Relaxed structures: ZrTiAl2Sb2

The amount of As in ZrTiAl2Sb2 was varied, by putting it in place of one Sb atom in cells of 36, 24 and 12 atoms. In each cell the atoms and the lattice relaxed.

ZrTiAl2Sb2 (F222), relaxed in rev-vdW-DF2 (CP2K):
{"group": "F222", "cell": {"a": 5.499, "b": 9.358, "c": 9.493}, "sites": [["Al", "8f", 0, 0.1838, 0], ["Sb", "8i", 0.25, 0.0825, 0.25], ["Ti", "4b", 0, 0, 0.5], ["Zr", "4d", 0.25, 0.25, 0.75]]}

As substituting for Sb in ZrTiAl2Sb2 (F222), 8.33% As, relaxed in r2SCAN (VASP):
36
Lattice="0 -9.2229 0 -8.1001 0 4.6985 -8.1086 0 -4.7131" pbc="T T T"
Al -8.036 -7.631 -4.663
Sb -12.169 -8.446 -2.351
As -6.756 -8.447 -2.359
Zr -9.432 -6.933 -2.355
Zr -4.08 -6.933 -2.363
Sb -6.756 -5.42 -2.359
Sb -9.447 -3.834 -2.364
Sb -4.064 -3.834 -2.354
Zr -12.152 -2.304 -2.36
Zr -6.756 -2.249 -2.359
Sb -9.44 -0.756 -2.372
Sb -4.071 -0.756 -2.346
Ti -8.046 -9.19 -0.08
Al -5.475 -7.631 -0.055
Al -10.806 -7.556 -0.01
Al -2.701 -6.306 -0.002
Al -13.504 -6.224 -0.018
Al -8.108 -6.224 -0.001
Ti -16.201 -4.628 -0.012
Ti -10.806 -4.602 -0.01
Ti -5.41 -4.628 -0.007
Al -13.518 -2.955 -0.008
Al -8.093 -2.955 -0.012
Al -2.701 -2.962 -0.002
Al -5.398 -1.654 0.003
Al -10.806 -1.643 -0.01
Ti -2.701 -0.007 -0.002
Ti -13.566 -9.19 0.06
Sb -9.443 -8.446 2.331
Zr -6.751 -6.923 2.347
Sb -4.04 -5.388 2.338
Sb -6.751 -3.841 2.347
Zr -9.46 -2.304 2.34
Sb -6.751 -0.78 2.347
Sb -9.463 -5.388 2.356
Al -8.105 -1.654 4.691

As substituting for Sb in ZrTiAl2Sb2 (F222), 8.33% As, relaxed in PBE (VASP):
36
Lattice="0 -9.2497 0 -8.1333 0 4.7254 -8.1421 0 -4.7406" pbc="T T T"
Al -8.073 -7.646 -4.692
Sb -12.218 -8.476 -2.364
As -6.784 -8.48 -2.373
Zr -9.471 -6.952 -2.369
Zr -4.096 -6.952 -2.377
Sb -6.784 -5.432 -2.373
Sb -9.486 -3.85 -2.377
Sb -4.082 -3.85 -2.369
Zr -12.202 -2.311 -2.374
Zr -6.784 -2.258 -2.373
Sb -9.476 -0.751 -2.386
Sb -4.091 -0.751 -2.359
Ti -8.077 -9.216 -0.08
Al -5.495 -7.646 -0.054
Al -10.85 -7.573 -0.01
Al -13.559 -6.251 -0.018
Al -8.142 -6.251 -0.002
Al -2.713 -6.327 -0.003
Ti -16.269 -4.642 -0.013
Ti -10.85 -4.615 -0.01
Ti -5.432 -4.642 -0.007
Al -13.573 -2.955 -0.009
Al -8.128 -2.955 -0.011
Al -2.713 -2.97 -0.003
Al -5.42 -1.666 0.002
Al -10.85 -1.649 -0.01
Ti -2.713 -0.007 -0.003
Ti -13.623 -9.216 0.06
Sb -9.483 -8.476 2.344
Zr -6.779 -6.943 2.36
Sb -9.502 -5.398 2.368
Sb -4.057 -5.398 2.352
Sb -6.779 -3.859 2.36
Zr -9.499 -2.311 2.354
Sb -6.779 -0.778 2.36
Al -8.138 -1.666 4.718

As substituting for Sb in ZrTiAl2Sb2 (F222), 8.33% As, relaxed in rev-vdW-DF2 (CP2K):
36
Lattice="0 -9.3163 0 -8.2078 0 4.7225 -8.2195 0 -4.7426" pbc="T T T"
Al -8.143 -7.672 -4.693
As -6.848 -8.55 -2.375
Sb -12.332 -8.548 -2.361
Zr -9.559 -7 -2.372
Zr -4.136 -7 -2.377
Sb -6.848 -5.462 -2.375
Sb -9.576 -3.885 -2.38
Sb -4.119 -3.885 -2.369
Zr -12.316 -2.327 -2.378
Zr -6.848 -2.27 -2.375
Sb -9.561 -0.743 -2.389
Sb -4.135 -0.743 -2.361
Ti -8.14 -9.28 -0.086
Al -5.552 -7.672 -0.057
Al -10.952 -7.589 -0.013
Al -2.738 -6.412 -0.003
Al -13.688 -6.334 -0.021
Al -8.215 -6.334 -0.005
Ti -16.42 -4.678 -0.017
Ti -5.483 -4.678 -0.009
Ti -10.952 -4.649 -0.013
Al -2.738 -2.952 -0.003
Al -13.7 -2.941 -0.013
Al -8.203 -2.941 -0.014
Al -10.952 -1.7 -0.013
Al -5.472 -1.71 0
Ti -2.738 -0.009 -0.003
Ti -13.763 -9.28 0.059
Sb -9.571 -8.548 2.334
Sb -4.094 -5.429 2.348
Zr -6.842 -6.993 2.358
Sb -9.59 -5.429 2.367
Sb -6.842 -3.895 2.358
Zr -9.587 -2.327 2.351
Sb -6.842 -0.776 2.358
Al -8.212 -1.71 4.716

As substituting for Sb in ZrTiAl2Sb2 (F222), 12.5% As, relaxed in r2SCAN (VASP):
24
Lattice="5.3876 4.5973 -4.6918 -5.4 4.5973 -4.706 -5.3876 4.5973 4.6918" pbc="T T T"
Sb -1.334 8.436 -7.077
Zr 1.339 6.95 -7.047
Al -5.33 6.184 -4.655
Al -0.001 6.252 -4.703
Al -2.689 7.593 -4.718
Ti -5.398 9.178 -4.699
Al -2.709 10.849 -4.698
Ti -2.753 4.631 -4.631
As -4.048 5.37 -2.355
Zr -1.381 6.877 -2.364
Sb -4.048 8.393 -2.355
Sb -1.345 9.97 -2.36
Zr 1.345 2.302 -2.348
Sb -1.375 3.839 -2.324
Sb 1.345 5.37 -2.348
Zr -6.716 6.877 -2.346
Sb -6.752 9.97 -2.349
Ti -5.344 4.631 -0.079
Al -2.767 6.184 -0.055
Al -2.674 2.93 0.013
Al -0.023 7.527 -0.016
Al -5.408 7.593 0.008
Ti -2.698 9.178 -0.01
Sb -4.042 3.822 2.344

As substituting for Sb in ZrTiAl2Sb2 (F222), 12.5% As, relaxed in PBE (VASP):
24
Lattice="5.4103 4.6123 -4.7172 -5.4239 4.6123 -4.7328 -5.4103 4.6123 4.7172" pbc="T T T"
Zr 1.344 6.971 -7.086
Sb -1.337 8.471 -7.116
Ti -2.768 4.647 -4.657
Al -5.356 6.212 -4.684
Al -0.001 6.281 -4.728
Al -2.701 7.609 -4.744
Ti -5.423 9.207 -4.726
Al -2.721 10.893 -4.725
Zr 1.351 2.309 -2.361
As -4.066 5.38 -2.368
Sb 1.351 5.38 -2.361
Zr -6.746 6.901 -2.36
Zr -1.386 6.901 -2.376
Sb -4.066 8.425 -2.368
Sb -6.782 9.998 -2.362
Sb -1.351 9.998 -2.375
Sb -1.385 3.859 -2.338
Ti -5.364 4.647 -0.08
Al -2.777 6.212 -0.053
Al -2.685 2.932 0.011
Al -0.024 7.544 -0.015
Al -5.431 7.609 0.008
Ti -2.71 9.207 -0.011
Sb -4.059 3.839 2.357

As substituting for Sb in ZrTiAl2Sb2 (F222), 12.5% As, relaxed in rev-vdW-DF2 (CP2K):
24
Lattice="5.4529 4.6456 -4.717 -5.4705 4.6456 -4.737 -5.4529 4.6456 4.717" pbc="T T T"
Zr 1.352 7.025 -7.088
Sb -1.348 8.543 -7.12
Ti -2.802 4.682 -4.656
Al -5.396 6.283 -4.688
Al 0 6.362 -4.729
Al -2.727 7.627 -4.747
Ti -5.47 9.271 -4.729
Al -2.748 11.008 -4.73
Zr 1.361 2.327 -2.361
As -4.101 5.41 -2.371
Sb 1.361 5.41 -2.361
Zr -6.802 6.953 -2.365
Zr -1.4 6.953 -2.377
Sb -4.101 8.494 -2.371
Sb -6.839 10.064 -2.359
Sb -1.363 10.064 -2.383
Sb -1.401 3.898 -2.339
Ti -5.399 4.682 -0.086
Al -2.805 6.283 -0.054
Al -2.705 2.921 0.008
Al -5.474 7.627 0.004
Al -0.026 7.566 -0.013
Ti -2.731 9.271 -0.013
Sb -4.092 3.873 2.356

As substituting for Sb in ZrTiAl2Sb2 (F222), 25% As, relaxed in r2SCAN (VASP):
12
Lattice="5.3529 0 0.0155 -0.0135 4.5654 -4.6826 0.0135 4.5654 4.6826" pbc="T T T"
Ti 2.614 4.581 -4.611
Zr 1.331 2.345 -2.337
Sb 4.008 3.824 -2.33
As 1.331 5.336 -2.337
Zr 4.008 6.815 -2.33
Ti 0.049 4.581 -0.064
Al 0.076 1.578 0.045
Al 2.716 2.958 0.009
Al 2.601 6.143 -0.038
Al 5.314 7.523 0.014
Sb 1.345 3.763 2.345
Sb 4.021 5.34 2.353

As substituting for Sb in ZrTiAl2Sb2 (F222), 25% As, relaxed in PBE (VASP):
12
Lattice="5.3769 0 0.017 -0.0148 4.5806 -4.7085 0.0148 4.5806 4.7085" pbc="T T T"
Ti 2.622 4.596 -4.636
Zr 1.337 2.351 -2.35
Sb 4.025 3.846 -2.342
As 1.337 5.344 -2.35
Zr 4.025 6.84 -2.342
Ti 0.052 4.596 -0.064
Al 0.074 1.593 0.044
Al 2.728 2.957 0.009
Al 2.614 6.174 -0.036
Al 5.337 7.538 0.017
Sb 1.352 3.778 2.358
Sb 4.04 5.354 2.367

As substituting for Sb in ZrTiAl2Sb2 (F222), 25% As, relaxed in rev-vdW-DF2 (CP2K):
12
Lattice="5.4178 0 0.0202 -0.0177 4.6115 -4.7101 0.0177 4.6115 4.7101" pbc="T T T"
Ti 2.628 4.63 -4.632
Zr 1.346 2.369 -2.35
As 1.346 5.37 -2.35
Sb 4.054 3.882 -2.34
Zr 4.054 6.888 -2.34
Ti 0.063 4.63 -0.068
Al 0.082 1.629 0.046
Al 2.749 2.946 0.009
Al 2.627 6.241 -0.036
Al 5.377 7.558 0.021
Sb 1.363 3.809 2.36
Sb 4.072 5.385 2.37
